Relaxed structures: Ti3NTe

In Ti3NTe, one Ti atom in 18 (site 2 of 2) was replaced by Zr, W or Bi. All runs used one cell of 30 atoms, in which the atoms and the lattice relaxed.

Ti3NTe (Cmcm), relaxed in r2SCAN (our DFT code):
{"group": "Cmcm", "cell": {"a": 3.367, "b": 11.14, "c": 8.019}, "sites": [["N", "4a", 0, 0, 0], ["Te", "4c", 0, 0.2575, 0.75], ["Ti", "4c", 0, 0.038, 0.25], ["Ti", "8f", 0, 0.3864, 0.0496]]}

Ti3NTe (Cmcm), relaxed in PBEsol (our DFT code):
{"group": "Cmcm", "cell": {"a": 3.298, "b": 11.0, "c": 8.031}, "sites": [["N", "4a", 0, 0, 0], ["Te", "4c", 0, 0.2567, 0.75], ["Ti", "4c", 0, 0.0364, 0.25], ["Ti", "8f", 0, 0.3842, 0.0466]]}

Ti3NTe (Cmcm), relaxed in vdW-DF3-opt2 (Quantum ESPRESSO):
{"group": "Cmcm", "cell": {"a": 3.334, "b": 11.089, "c": 8.064}, "sites": [["N", "4a", 0, 0, 0], ["Te", "4c", 0, 0.2568, 0.75], ["Ti", "4c", 0, 0.0363, 0.25], ["Ti", "8f", 0, 0.3851, 0.0475]]}

Ti3NTe (Cmcm), relaxed in HSE06 (our DFT code):
{"group": "Cmcm", "cell": {"a": 3.351, "b": 11.046, "c": 7.965}, "sites": [["N", "4a", 0, 0, 0], ["Te", "4c", 0, 0.2575, 0.75], ["Ti", "4c", 0, 0.0377, 0.25], ["Ti", "8f", 0, 0.3862, 0.0496]]}

Zr substituting for Ti (site 2 of 2) in Ti3NTe (Cmcm), 1 in 18, relaxed in r2SCAN (our DFT code):
30
Lattice="5.0599 -5.6423 0.0008 -5.0599 -5.6423 0.0008 0 0.0012 -8.0234" pbc="T T T"
Zr -3.373 -7.002 -7.617
Ti -0.011 -6.904 -7.612
Ti 3.384 -6.904 -7.612
Ti -0.006 -10.826 -6.01
Te -1.656 -8.601 -5.966
Te 1.687 -8.543 -6.015
Ti -1.681 -5.184 -6.01
Ti 1.687 -5.205 -6.015
Te -0.031 -2.959 -5.967
Ti -3.373 -6.906 -4.433
Ti -0.007 -6.909 -4.418
Ti 3.38 -6.909 -4.418
N 1.687 -5.66 -4.011
N -5.043 -5.647 -4.016
N -1.704 -5.647 -4.016
Ti -3.373 -4.361 -3.597
Ti -0.012 -4.404 -3.593
Ti 3.385 -4.404 -3.593
Te 1.687 -2.76 -2.086
Te -0.015 -8.365 -2.01
Ti -1.679 -6.057 -2.006
Ti 1.687 -6.104 -2.006
Te -1.672 -2.723 -2.011
Ti -0.008 -0.415 -2.007
Ti 0.032 -4.352 -0.406
Ti 3.341 -4.352 -0.406
Ti -3.373 -4.32 -0.412
N -0.031 -11.229 -0.008
N 1.687 -5.654 -0.004
N -1.656 -5.586 -0.009

Zr substituting for Ti (site 2 of 2) in Ti3NTe (Cmcm), 1 in 18, relaxed in PBEsol (our DFT code):
30
Lattice="4.9603 -5.5616 0.0021 -4.9603 -5.5616 0.0021 0 0.003 -8.04" pbc="T T T"
Zr -3.307 -6.914 -7.654
Ti -0.006 -6.83 -7.651
Ti 3.313 -6.83 -7.651
Ti -0.007 -10.693 -6.019
Te -1.624 -8.464 -5.98
Te 1.653 -8.411 -6.025
Ti -1.646 -5.131 -6.021
Ti 1.653 -5.15 -6.025
Te -0.03 -2.902 -5.982
Ti -3.307 -6.835 -4.414
Ti -0.002 -6.84 -4.397
Ti 3.309 -6.84 -4.397
N -4.949 -5.568 -4.023
N -1.665 -5.568 -4.023
N 1.653 -5.574 -4.016
Ti -3.307 -4.275 -3.634
Ti -0.011 -4.309 -3.629
Ti 3.318 -4.309 -3.629
Te 1.653 -2.73 -2.085
Te -0.011 -8.258 -2.01
Ti -1.646 -5.953 -2.011
Ti 1.653 -5.99 -2.008
Te -1.642 -2.696 -2.012
Ti -0.008 -0.391 -2.013
Ti 0.03 -4.264 -0.382
Ti 3.277 -4.264 -0.382
Ti -3.307 -4.236 -0.383
N -0.035 -11.068 -0.007
N 1.653 -5.568 -0.001
N -1.618 -5.507 -0.009

Zr substituting for Ti (site 2 of 2) in Ti3NTe (Cmcm), 1 in 18, relaxed in HSE06 (our DFT code):
30
Lattice="5.0205 -5.6044 -0.0047 -5.0205 -5.6044 -0.0047 0 -0.0067 -7.9762" pbc="T T T"
Zr -3.347 -6.987 -7.577
Ti -0.037 -6.865 -7.578
Ti 3.384 -6.865 -7.578
Ti 0.003 -10.764 -5.984
Te 1.674 -8.479 -5.987
Ti -1.677 -5.159 -5.979
Ti 1.674 -5.18 -5.984
Te -1.638 -8.563 -5.935
Te -0.036 -2.959 -5.931
Ti -3.347 -6.875 -4.423
Ti -0.027 -6.866 -4.399
Ti 3.374 -6.866 -4.399
N -4.982 -5.607 -3.998
N -1.712 -5.607 -3.998
N 1.674 -5.639 -3.993
Ti -0.017 -4.391 -3.577
Ti 3.364 -4.391 -3.577
Ti -3.347 -4.302 -3.572
Te 1.674 -2.738 -2.086
Te -0.043 -8.309 -2.008
Ti 1.674 -6.115 -2.006
Ti -1.675 -5.988 -1.999
Te -1.63 -2.704 -2.004
Ti 0.001 -0.383 -1.994
Ti -3.347 -4.261 -0.414
Ti 0.046 -4.327 -0.402
Ti 3.301 -4.327 -0.402
N -0.014 -11.14 -0.016
N 1.674 -5.638 -0.018
N -1.66 -5.535 -0.011

W substituting for Ti (site 2 of 2) in Ti3NTe (Cmcm), 1 in 18, relaxed in r2SCAN (our DFT code):
30
Lattice="5.0726 -5.578 0.0038 -5.0726 -5.578 0.0038 0 0.0053 -7.9878" pbc="T T T"
Ti 0.044 -6.851 -7.574
Ti 3.338 -6.851 -7.574
W -3.382 -6.726 -7.53
Ti -0.003 -10.743 -5.983
Te 1.691 -8.465 -5.971
Te -1.7 -8.448 -6.002
Ti -1.688 -5.165 -5.987
Ti 1.691 -5.164 -5.976
Te 0.009 -2.87 -6.006
Ti -3.382 -6.832 -4.421
Ti -0.008 -6.848 -4.395
Ti 3.39 -6.848 -4.395
N -1.688 -5.577 -3.986
N 1.691 -5.589 -3.99
N -0.002 0.001 -3.99
Ti -3.382 -4.315 -3.58
Ti 0.002 -4.325 -3.587
Ti 3.379 -4.325 -3.587
Te -0.001 -8.284 -1.979
Ti -1.697 -6.005 -1.992
Ti 1.691 -6.017 -1.999
Te -1.69 -2.706 -1.983
Te 1.691 -2.678 -2.024
Ti 0.007 -0.427 -1.996
Ti -3.382 -4.35 -0.394
Ti 0.055 -4.295 -0.405
Ti 3.327 -4.295 -0.405
N -1.61 -5.557 -0.009
N 1.691 -5.579 0.004
N 4.992 -5.557 -0.009

W substituting for Ti (site 2 of 2) in Ti3NTe (Cmcm), 1 in 18, relaxed in PBEsol (our DFT code):
30
Lattice="4.9675 -5.506 0.0075 -4.9675 -5.506 0.0075 0 0.0106 -7.9991" pbc="T T T"
N 1.656 -5.49 -7.988
Ti 0.033 -6.774 -7.607
Ti 3.279 -6.774 -7.607
W -3.312 -6.681 -7.568
Ti -0.001 -10.615 -5.983
Te -1.661 -8.331 -6
Te 1.656 -8.338 -5.983
Ti -1.655 -5.109 -5.991
Ti 1.656 -5.106 -5.979
Te 0.005 -2.825 -6.007
Ti -3.312 -6.772 -4.395
Ti -0.007 -6.785 -4.37
Ti 3.319 -6.785 -4.37
N -1.656 -5.506 -3.987
N 1.656 -5.514 -3.992
N 0 0 -3.995
Ti -3.312 -4.233 -3.61
Ti -0.001 -4.241 -3.616
Ti 3.313 -4.241 -3.616
Te 0.003 -8.182 -1.979
Ti -1.663 -5.919 -1.989
Ti 1.656 -5.911 -1.995
Te -1.659 -2.676 -1.987
Te 1.656 -2.66 -2.023
Ti 0.008 -0.413 -1.997
Ti -3.312 -4.257 -0.377
Ti 0.042 -4.211 -0.376
Ti 3.27 -4.211 -0.376
N -1.595 -5.481 -0.005
N 4.906 -5.481 -0.005

W substituting for Ti (site 2 of 2) in Ti3NTe (Cmcm), 1 in 18, relaxed in HSE06 (our DFT code):
30
Lattice="5.0464 -5.5299 0.0027 -5.0464 -5.5299 0.0027 0 0.0038 -7.9388" pbc="T T T"
Ti 0.041 -6.803 -7.53
Ti 3.324 -6.803 -7.53
W -3.364 -6.683 -7.482
Te -1.696 -8.38 -5.964
Ti -1.677 -5.123 -5.952
Te 0.013 -2.85 -5.967
Ti -0.006 -10.653 -5.949
Te 1.682 -8.393 -5.935
Ti 1.682 -5.139 -5.942
Ti -3.364 -6.772 -4.395
Ti -0.014 -6.795 -4.371
Ti 3.378 -6.795 -4.371
N -0.001 -11.054 -3.961
N -1.681 -5.524 -3.963
N 1.682 -5.548 -3.967
Ti -3.364 -4.267 -3.559
Ti 0.006 -4.288 -3.564
Ti 3.359 -4.288 -3.564
Te -0.003 -8.213 -1.967
Ti 1.682 -5.967 -1.988
Ti -1.683 -5.94 -1.981
Te -1.679 -2.684 -1.97
Te 1.682 -2.646 -2.018
Ti 0.001 -0.41 -1.984
Ti -3.364 -4.313 -0.39
Ti 0.069 -4.248 -0.404
Ti 3.295 -4.248 -0.404
N -1.595 -5.504 -0.011
N 1.682 -5.542 0.003
N 4.959 -5.504 -0.011

Bi substituting for Ti (site 2 of 2) in Ti3NTe (Cmcm), 1 in 18, relaxed in r2SCAN (our DFT code):
30
Lattice="5.0698 -6.0887 0.0669 -5.0698 -6.0887 0.0669 0 0.0998 -7.8435" pbc="T T T"
N 1.69 -6.009 -7.758
Bi -3.38 -7.4 -7.33
Ti -0.065 -7.181 -7.32
Ti 3.444 -7.181 -7.32
Ti 0.017 -11.52 -5.77
Te 1.69 -9.134 -5.836
Ti 1.69 -5.529 -5.768
Ti -1.707 -5.431 -5.837
Te -1.663 -9.421 -5.552
Te -0.027 -3.332 -5.619
Ti -3.38 -7.231 -4.385
Ti -0.067 -7.36 -4.318
Ti 3.447 -7.36 -4.318
N 0.011 0.002 -3.909
N 1.69 -6.211 -3.848
N -1.701 -6.086 -3.842
Ti 0.015 -4.966 -3.378
Ti 3.365 -4.966 -3.378
Ti -3.38 -4.831 -3.371
Te 1.69 -3.033 -2.335
Ti 1.69 -6.712 -1.858
Te -1.65 -2.85 -1.912
Ti 0.006 -0.48 -1.876
Te -0.04 -8.939 -1.845
Ti -1.696 -6.569 -1.809
Ti -3.38 -4.749 -0.405
Ti 0.228 -4.661 -0.422
Ti 3.152 -4.661 -0.422
N -0.273 -11.75 0.041
N -1.417 -5.661 -0.026

Bi substituting for Ti (site 2 of 2) in Ti3NTe (Cmcm), 1 in 18, relaxed in PBEsol (our DFT code):
30
Lattice="4.9963 -5.8932 0.0541 -4.9963 -5.8932 0.0541 0 0.0798 -7.8769" pbc="T T T"
N 1.665 -5.819 -7.809
Bi -3.331 -7.239 -7.434
Ti -0.04 -7.02 -7.391
Ti 3.371 -7.02 -7.391
Te 1.665 -8.852 -5.866
Ti -1.676 -5.288 -5.873
Ti 0.011 -11.182 -5.819
Ti 1.665 -5.387 -5.803
Te -0.034 -3.201 -5.673
Te -1.632 -9.094 -5.619
Ti -3.331 -7.049 -4.393
Ti -0.061 -7.18 -4.305
Ti 3.392 -7.18 -4.305
N 1.665 -5.997 -3.867
N -1.69 -5.895 -3.877
N 0.024 -0.002 -3.931
Ti -0.012 -4.761 -3.427
Ti 3.343 -4.761 -3.427
Ti -3.331 -4.604 -3.444
Te 1.665 -2.913 -2.343
Te -0.044 -8.695 -1.873
Ti 1.665 -6.482 -1.882
Ti -1.673 -6.349 -1.854
Te -1.622 -2.802 -1.927
Ti 0.007 -0.455 -1.908
Ti -3.331 -4.557 -0.376
Ti 0.218 -4.454 -0.397
Ti 3.113 -4.454 -0.397
N -0.257 -11.419 0.037
N -1.408 -5.525 -0.017

Bi substituting for Ti (site 2 of 2) in Ti3NTe (Cmcm), 1 in 18, relaxed in HSE06 (our DFT code):
30
Lattice="5.0345 -6.0501 0.0691 -5.0345 -6.0501 0.0691 0 0.1026 -7.7997" pbc="T T T"
N 1.678 -5.97 -7.709
Bi -3.356 -7.373 -7.311
Ti -0.068 -7.13 -7.285
Ti 3.424 -7.13 -7.285
Te 1.678 -9.077 -5.798
Ti -1.702 -5.392 -5.805
Ti 0.024 -11.442 -5.736
Ti 1.678 -5.502 -5.73
Te -0.019 -3.315 -5.575
Te -1.659 -9.365 -5.505
Ti -3.356 -7.172 -4.379
Ti -0.07 -7.319 -4.28
Ti 3.426 -7.319 -4.28
N 0.005 0.012 -3.886
N 1.678 -6.187 -3.821
N -1.683 -6.038 -3.817
Ti 0.029 -4.943 -3.365
Ti 3.328 -4.943 -3.365
Ti -3.356 -4.805 -3.346
Te 1.678 -3.015 -2.341
Te -1.637 -2.83 -1.906
Ti -0.002 -0.464 -1.857
Te -0.042 -8.88 -1.836
Ti 1.678 -6.673 -1.832
Ti -1.676 -6.514 -1.788
Ti -3.356 -4.709 -0.397
Ti 0.24 -4.618 -0.409
Ti 3.116 -4.618 -0.409
N -0.278 -11.668 0.05
N -1.4 -5.618 -0.019
